Relaxed structures: In2AlPAs2

Films of In2AlPAs2 with (11-20) faces were cut to different thicknesses. Each has the bulk's composition, and bare surfaces. Indices refer to the conventional cell of the ordered crystal (P3m1). The in-plane lattice was held at the bulk's, and all atoms relaxed.

The (11-20) surface of In2AlPAs2 (P3m1), 4.2 Å film, relaxed in PBE (GPAW):
12
Lattice="10.309 0 0 0 7.2854 0 0 0 15.1029" pbc="T T F"
As 6.643 1.358 6.129
P 10.153 3.844 6.273
As 3.433 6.272 6.35
Al 4.47 1.045 7.24
In 7.812 3.468 7.212
In 0.993 5.87 7.292
In 0.993 2.227 7.811
Al 4.47 4.688 7.863
In 7.812 7.11 7.891
P 10.153 0.201 8.829
As 3.433 2.629 8.753
As 6.643 5 8.974

The (11-20) surface of In2AlPAs2 (P3m1), 6.3 Å film, relaxed in PBE (GPAW):
18
Lattice="10.309 0 0 0 7.2854 0 0 0 17.2058" pbc="T T F"
As 6.754 1.139 6.152
P 0.026 3.629 6.273
As 3.562 6.101 6.365
In 7.847 3.453 6.776
In 0.974 5.907 6.877
Al 4.451 1.034 6.98
In 7.531 0.225 8.603
P 10.14 0.18 8.603
In 0.719 2.624 8.603
As 3.439 2.635 8.603
As 6.668 4.991 8.603
Al 4.169 5.101 8.603
Al 4.451 1.034 10.225
In 0.974 5.907 10.329
In 7.847 3.453 10.43
As 3.562 6.101 10.84
P 0.026 3.629 10.933
As 6.754 1.139 11.054

The (11-20) surface of In2AlPAs2 (P3m1), 8.4 Å film, relaxed in PBE (GPAW):
24
Lattice="10.309 0 0 0 7.2854 0 0 0 19.3087" pbc="T T F"
As 6.736 1.159 6.088
P 0.015 3.636 6.248
As 3.577 6.092 6.386
In 7.862 3.408 6.875
In 1.025 5.843 7.014
Al 4.494 0.99 7.088
In 7.632 0.122 8.395
In 0.768 2.54 8.461
Al 4.223 5.003 8.527
P 10.203 0.118 8.668
As 3.461 2.574 8.677
As 6.704 4.943 8.665
As 6.704 1.3 10.644
P 10.203 3.76 10.641
As 3.461 6.216 10.632
Al 4.223 1.36 10.782
In 0.768 6.183 10.848
In 7.632 3.765 10.914
Al 4.494 4.633 12.22
In 1.025 2.2 12.295
In 7.862 7.05 12.434
As 3.577 2.449 12.923
P 0.015 7.279 13.06
As 6.736 4.801 13.22
